Relaxed structures: Ti3InN

Biaxial strain was applied to Ti3InN in the (111) plane. Positive strain is tensile. The atoms and the rest of the lattice relaxed, so that the only stress is the imposed one.

Ti3InN (Pm-3m), relaxed in PBEsol+U (Quantum ESPRESSO):
{"group": "Pm-3m", "cell": {"a": 4.177}, "sites": [["In", "1a", 0, 0, 0], ["N", "1b", 0.5, 0.5, 0.5], ["Ti", "3c", 0, 0.5, 0.5]]}

Ti3InN (Pm-3m), relaxed in mBEEF (VASP):
{"group": "Pm-3m", "cell": {"a": 4.17}, "sites": [["In", "1a", 0, 0, 0], ["N", "1b", 0.5, 0.5, 0.5], ["Ti", "3c", 0, 0.5, 0.5]]}

Ti3InN (Pm-3m), -2.4% biaxial strain in the (111) plane, relaxed in r2SCAN (VASP):
{"group": "R-3m", "cell": {"a": 5.78, "c": 7.501}, "sites": [["In", "3a", 0, 0, 0], ["N", "3b", 0, 0, 0.5], ["Ti", "9e", 0, 0.5, 0]]}

Ti3InN (Pm-3m), -2.4% biaxial strain in the (111) plane, relaxed in PBEsol (VASP):
{"group": "R-3m", "cell": {"a": 5.729, "c": 7.4}, "sites": [["In", "3a", 0, 0, 0], ["N", "3b", 0, 0, 0.5], ["Ti", "9e", 0, 0.5, 0]]}

Ti3InN (Pm-3m), -2.4% biaxial strain in the (111) plane, relaxed in mBEEF (VASP):
{"group": "R-3m", "cell": {"a": 5.755, "c": 7.501}, "sites": [["In", "3a", 0, 0, 0], ["N", "3b", 0, 0, 0.5], ["Ti", "9e", 0, 0.5, 0]]}

Ti3InN (Pm-3m), -1.2% biaxial strain in the (111) plane, relaxed in r2SCAN (VASP):
{"group": "R-3m", "cell": {"a": 5.851, "c": 7.377}, "sites": [["In", "3a", 0, 0, 0], ["N", "3b", 0, 0, 0.5], ["Ti", "9e", 0, 0.5, 0]]}

Ti3InN (Pm-3m), -1.2% biaxial strain in the (111) plane, relaxed in PBEsol (VASP):
{"group": "R-3m", "cell": {"a": 5.799, "c": 7.292}, "sites": [["In", "3a", 0, 0, 0], ["N", "3b", 0, 0, 0.5], ["Ti", "9e", 0, 0.5, 0]]}

Ti3InN (Pm-3m), -1.2% biaxial strain in the (111) plane, relaxed in mBEEF (VASP):
{"group": "R-3m", "cell": {"a": 5.826, "c": 7.386}, "sites": [["In", "3a", 0, 0, 0], ["N", "3b", 0, 0, 0.5], ["Ti", "9e", 0, 0.5, 0]]}

Ti3InN (Pm-3m), +1.2% biaxial strain in the (111) plane, relaxed in r2SCAN (VASP):
{"group": "R-3m", "cell": {"a": 5.994, "c": 7.14}, "sites": [["In", "3a", 0, 0, 0], ["N", "3b", 0, 0, 0.5], ["Ti", "9e", 0, 0.5, 0]]}

Ti3InN (Pm-3m), +1.2% biaxial strain in the (111) plane, relaxed in PBEsol (VASP):
{"group": "R-3m", "cell": {"a": 5.94, "c": 7.093}, "sites": [["In", "3a", 0, 0, 0], ["N", "3b", 0, 0, 0.5], ["Ti", "9e", 0, 0.5, 0]]}

Ti3InN (Pm-3m), +1.2% biaxial strain in the (111) plane, relaxed in mBEEF (VASP):
{"group": "R-3m", "cell": {"a": 5.968, "c": 7.085}, "sites": [["In", "3a", 0, 0, 0], ["N", "3b", 0, 0, 0.5], ["Ti", "9e", 0, 0.5, 0]]}

Ti3InN (Pm-3m), +2.4% biaxial strain in the (111) plane, relaxed in r2SCAN (VASP):
{"group": "R-3m", "cell": {"a": 6.065, "c": 7.05}, "sites": [["In", "3a", 0, 0, 0], ["N", "3b", 0, 0, 0.5], ["Ti", "9e", 0, 0.5, 0]]}

Ti3InN (Pm-3m), +2.4% biaxial strain in the (111) plane, relaxed in PBEsol (VASP):
{"group": "R-3m", "cell": {"a": 6.011, "c": 7.01}, "sites": [["In", "3a", 0, 0, 0], ["N", "3b", 0, 0, 0.5], ["Ti", "9e", 0, 0.5, 0]]}

Ti3InN (Pm-3m), +2.4% biaxial strain in the (111) plane, relaxed in PBEsol+U (Quantum ESPRESSO):
{"group": "R-3m", "cell": {"a": 6.049, "c": 6.987}, "sites": [["In", "3a", 0, 0, 0], ["N", "3b", 0, 0, 0.5], ["Ti", "9e", 0, 0.5, 0]]}

Ti3InN (Pm-3m), +2.4% biaxial strain in the (111) plane, relaxed in mBEEF (VASP):
{"group": "R-3m", "cell": {"a": 6.038, "c": 7.004}, "sites": [["In", "3a", 0, 0, 0], ["N", "3b", 0, 0, 0.5], ["Ti", "9e", 0, 0.5, 0]]}

Ti3InN (Pm-3m), +2.4% biaxial strain in the (111) plane, other dimensions held, relaxed in r2SCAN (VASP):
{"group": "R-3m", "cell": {"a": 6.065, "c": 7.254}, "sites": [["In", "3a", 0, 0, 0], ["N", "3b", 0, 0, 0.5], ["Ti", "9e", 0, 0.5, 0]]}

Ti3InN (Pm-3m), +2.4% biaxial strain in the (111) plane, other dimensions held, relaxed in PBEsol (VASP):
{"group": "R-3m", "cell": {"a": 6.011, "c": 7.189}, "sites": [["In", "3a", 0, 0, 0], ["N", "3b", 0, 0, 0.5], ["Ti", "9e", 0, 0.5, 0]]}

Ti3InN (Pm-3m), +2.4% biaxial strain in the (111) plane, other dimensions held, relaxed in mBEEF (VASP):
{"group": "R-3m", "cell": {"a": 6.038, "c": 7.222}, "sites": [["In", "3a", 0, 0, 0], ["N", "3b", 0, 0, 0.5], ["Ti", "9e", 0, 0.5, 0]]}
